Monoclinic CuBiV2O7 from first principles

CuBiV2O7 was built from LiBiV2O7 (C2; itself made from Cd2V2O7 by substitution) by replacing Li by Cu.

Method
Structure relaxed by PBEsol in the program ABINIT. Relaxed separately: the machine-learned potential PET-OMAD-S.

Computing times, on virtual CPUs of a shared server
Method | k-points | One run
PBEsol (ABINIT) | 5×5×6 | 15 min on 16 CPUs
PET-OMAD-S | n/a | under 1 s on 1 CPU
One run is the wall time to compute the 11-atom cell from scratch, at fixed geometry with those k-points, plus any analysis of its bands, orbitals and charges, which differs between methods.

Structure
The crystal is monoclinic (C2). Its primitive cell in fractional coordinates:
a, b, c = 5.542, 5.542, 4.932 Å; α, β, γ = 94.66°, 94.66°, 103.35°
Cu 0.6981 0.3019 0.5
O 0.8632 0.5463 0.2625
O 0.4537 0.1368 0.7375
O 0.0633 0.3778 0.7181
O 0.6222 0.9367 0.2819
O 0.0498 0.9502 0
O 0.5883 0.6322 0.7742
O 0.3678 0.4117 0.2258
V 0.2412 0.2354 0.9207
V 0.7646 0.7588 0.0793
Bi 0.2878 0.7122 0.5

V has 4 O at 1.70 to 1.78 Å; Cu has 6 O at 1.98 to 2.41 Å; Bi has 6 O at 2.21 to 2.48 Å.

Stability
At 0 K, PET-OMAD-S finds no imaginary vibration in a supercell of 22 atoms.

Properties
Property | PBEsol | PET-OMAD-S
Formation energy (eV/atom) | −1.865 | n/a
Volume per atom (Å³) | 13.28 | 13.30
Bulk modulus (GPa) | n/a | 59